Relaxed structures: Mn2O3

One point defect at a time was put into Mn2O3: O vacancy; Mn vacancy (site 1 of 2); H interstitial. The perfect cell has 40 atoms. Its lattice was held, and the atoms relaxed.

Mn2O3 (Ia-3), spin-polarized, relaxed in r2SCAN+rVV10 (our DFT code):
{"group": "Ia-3", "cell": {"a": 9.397}, "sites": [["Mn", "8a", 0, 0, 0], ["Mn", "24d", 0, 0.25, 0.2848], ["O", "48e", 0.0829, 0.1282, 0.6448]]}

Mn2O3 (Ia-3), spin-polarized, relaxed in LDA (CP2K):
{"group": "Ia-3", "cell": {"a": 9.281}, "sites": [["Mn", "8a", 0, 0, 0], ["Mn", "24d", 0, 0.25, 0.2847], ["O", "48e", 0.084, 0.1295, 0.6433]]}

A neutral O vacancy in Mn2O3 (Ia-3), 40-atom cell, spin-polarized, relaxed in r2SCAN (our DFT code):
39
Lattice="-4.7043 4.7043 4.7043 4.7043 -4.7043 4.7043 4.7043 4.7043 -4.7043" pbc="T T T"
Mn 2.688 4.702 -2.34
O 3.931 3.494 -1.358
O 1.373 3.904 -1.205
O 1.172 1.348 -0.758
Mn 0.032 0.006 0.034
Mn 7.008 2.03 -0.043
Mn 2.324 2.662 0.036
Mn 0.023 4.734 -0.008
O 5.876 3.354 0.808
O 1.269 6.218 0.826
O 3.336 1.314 0.938
O 6.062 0.789 1.222
O 3.32 3.905 1.211
O 0.748 3.55 1.349
O -0.749 1.185 1.363
Mn 0.044 7.099 2.02
Mn 4.702 2.341 2.072
Mn 2.696 -0.078 2.343
Mn 2 4.736 2.328
Mn 4.615 -2.404 2.651
Mn 0.063 2.322 2.669
O 0.759 5.934 3.323
O 4.015 1.259 3.433
O 5.571 3.482 3.443
O 1.413 0.733 3.508
O -1.348 3.936 3.469
O 3.28 5.511 3.455
O 3.393 -1.355 3.826
O -1.1 1.326 3.933
O 1.251 3.292 3.887
Mn -2.372 2.766 4.622
Mn 0.012 0.001 4.696
Mn 2.406 2.018 4.677
Mn -0.005 4.696 4.699
O 3.584 3.365 5.484
O 3.354 0.798 5.89
O -0.953 3.366 5.985
O 0.778 1.209 6.063
Mn 2.042 0.025 7.034

A neutral O vacancy in Mn2O3 (Ia-3), 40-atom cell, spin-polarized, relaxed in PBEsol (our DFT code):
39
Lattice="-4.6868 4.6868 4.6868 4.6868 -4.6868 4.6868 4.6868 4.6868 -4.6868" pbc="T T T"
Mn 2.674 4.698 -2.329
O 3.924 3.478 -1.35
O 1.367 3.896 -1.19
O 1.188 1.339 -0.77
Mn 0.026 0.01 0.029
Mn 6.991 2.031 -0.043
Mn 2.329 2.649 0.02
Mn 0.019 4.714 -0.006
O 5.877 3.344 0.814
O 1.238 6.159 0.811
O 3.367 1.295 0.9
O 6.029 0.779 1.209
O 3.334 3.89 1.197
O 0.76 3.528 1.35
O -0.746 1.181 1.358
Mn 0.033 7.061 2.016
Mn 4.689 2.335 2.056
Mn 2.677 -0.073 2.337
Mn 2.003 4.708 2.317
Mn 4.613 -2.388 2.639
Mn 0.051 2.32 2.666
O 0.758 5.902 3.32
O 3.977 1.27 3.422
O 5.551 3.461 3.436
O 3.279 5.498 3.437
O 1.378 0.746 3.487
O -1.344 3.917 3.458
O 3.415 -1.322 3.834
O -1.13 1.321 3.921
O 1.213 3.308 3.908
Mn -2.376 2.743 4.605
Mn 0.012 -0.003 4.674
Mn 2.397 2.019 4.659
Mn -0.01 4.68 4.682
O 3.57 3.347 5.471
O 3.343 0.782 5.872
O 0.771 1.192 6.035
O -0.96 3.36 5.958
Mn 2.033 0.025 7.012

A neutral O vacancy in Mn2O3 (Ia-3), 40-atom cell, spin-polarized, relaxed in r2SCAN+rVV10 (our DFT code):
39
Lattice="-4.6983 4.6983 4.6983 4.6983 -4.6983 4.6983 4.6983 4.6983 -4.6983" pbc="T T T"
Mn 2.682 4.696 -2.336
O 3.922 3.484 -1.354
O 1.366 3.9 -1.204
O 1.174 1.346 -0.758
Mn 0.033 0.007 0.035
Mn 7.001 2.029 -0.04
Mn 2.321 2.657 0.038
Mn 0.023 4.727 -0.007
O 5.872 3.352 0.808
O 1.268 6.204 0.825
O 3.329 1.305 0.937
O 6.051 0.791 1.224
O 3.32 3.897 1.213
O 0.748 3.542 1.347
O -0.75 1.186 1.358
Mn 0.044 7.089 2.019
Mn 4.696 2.339 2.069
Mn 2.69 -0.081 2.338
Mn 2 4.728 2.327
Mn 4.612 -2.399 2.647
Mn 0.061 2.32 2.666
O 0.759 5.926 3.323
O 4.008 1.261 3.431
O 5.563 3.478 3.44
O 3.281 5.504 3.45
O 1.41 0.737 3.496
O -1.345 3.93 3.46
O 3.385 -1.347 3.819
O -1.102 1.324 3.928
O 1.248 3.293 3.886
Mn -2.37 2.76 4.614
Mn 0.013 -0.001 4.689
Mn 2.404 2.017 4.669
Mn -0.005 4.69 4.693
O 3.577 3.362 5.478
O 3.354 0.795 5.884
O -0.948 3.364 5.974
O 0.78 1.211 6.052
Mn 2.039 0.026 7.025

A neutral Mn vacancy (site 1 of 2) in Mn2O3 (Ia-3), 40-atom cell, spin-polarized, relaxed in r2SCAN (our DFT code):
{"group": "R-3", "cell": {"a": 13.306, "c": 8.148}, "sites": [["Mn", "9d", 0, 0.5, 0.5], ["Mn", "18f", 0.0035, 0.2324, 0.5269], ["Mn", "18f", 0.0745, 0.892, 0.1434], ["O", "18f", 0.0039, 0.2771, 0.7964], ["O", "18f", 0.029, 0.5329, 0.2731], ["O", "18f", 0.0577, 0.883, 0.8996], ["O", "18f", 0.0874, 0.1766, 0.366]]}

A neutral Mn vacancy (site 1 of 2) in Mn2O3 (Ia-3), 40-atom cell, spin-polarized, relaxed in r2SCAN+rVV10 (our DFT code):
{"group": "R-3", "cell": {"a": 13.289, "c": 8.138}, "sites": [["Mn", "9d", 0, 0.5, 0.5], ["Mn", "18f", 0.0035, 0.2325, 0.527], ["Mn", "18f", 0.0744, 0.8922, 0.1435], ["O", "18f", 0.0039, 0.2772, 0.7958], ["O", "18f", 0.0286, 0.5328, 0.273], ["O", "18f", 0.0578, 0.8833, 0.8994], ["O", "18f", 0.0871, 0.1762, 0.3663]]}

A neutral H interstitial in Mn2O3 (Ia-3), 40-atom cell, spin-polarized, relaxed in r2SCAN (our DFT code):
{"group": "R-3", "cell": {"a": 13.306, "c": 8.148}, "sites": [["H", "3b", 0, 0, 0.5], ["Mn", "3a", 0, 0, 0], ["Mn", "9e", 0, 0.5, 0], ["Mn", "18f", 0.0148, 0.7753, 0.0211], ["Mn", "18f", 0.0684, 0.1731, 0.6418], ["O", "18f", 0.0015, 0.2712, 0.7112], ["O", "18f", 0.0287, 0.4905, 0.7618], ["O", "18f", 0.0562, 0.1809, 0.4012], ["O", "18f", 0.0626, 0.143, 0.8724]]}

A neutral H interstitial in Mn2O3 (Ia-3), 40-atom cell, spin-polarized, relaxed in PBEsol (our DFT code):
{"group": "R-3", "cell": {"a": 13.256, "c": 8.118}, "sites": [["H", "3b", 0, 0, 0.5], ["Mn", "3a", 0, 0, 0], ["Mn", "9e", 0, 0.5, 0], ["Mn", "18f", 0.0142, 0.7747, 0.0212], ["Mn", "18f", 0.0671, 0.1718, 0.6416], ["O", "18f", 0.0005, 0.2708, 0.7107], ["O", "18f", 0.0285, 0.491, 0.7628], ["O", "18f", 0.0559, 0.1803, 0.4006], ["O", "18f", 0.0627, 0.1435, 0.8729]]}

A neutral H interstitial in Mn2O3 (Ia-3), 40-atom cell, spin-polarized, relaxed in r2SCAN+rVV10 (our DFT code):
{"group": "R-3", "cell": {"a": 13.289, "c": 8.138}, "sites": [["H", "3b", 0, 0, 0.5], ["Mn", "3a", 0, 0, 0], ["Mn", "9e", 0, 0.5, 0], ["Mn", "18f", 0.015, 0.7754, 0.0208], ["Mn", "18f", 0.0685, 0.1731, 0.6419], ["O", "18f", 0.0014, 0.271, 0.7118], ["O", "18f", 0.0283, 0.4901, 0.7613], ["O", "18f", 0.0563, 0.1809, 0.401], ["O", "18f", 0.063, 0.143, 0.8726]]}

A neutral H interstitial in Mn2O3 (Ia-3), 40-atom cell, spin-polarized, relaxed in LDA (CP2K):
{"group": "R-3", "cell": {"a": 13.126, "c": 8.038}, "sites": [["H", "3b", 0, 0, 0.5], ["Mn", "3a", 0, 0, 0], ["Mn", "9e", 0, 0.5, 0], ["Mn", "18f", 0.0138, 0.7743, 0.0213], ["Mn", "18f", 0.0666, 0.1714, 0.6413], ["O", "18f", 0.0001, 0.271, 0.7128], ["O", "18f", 0.0266, 0.49, 0.762], ["O", "18f", 0.0562, 0.1793, 0.399], ["O", "18f", 0.0643, 0.1444, 0.8731]]}
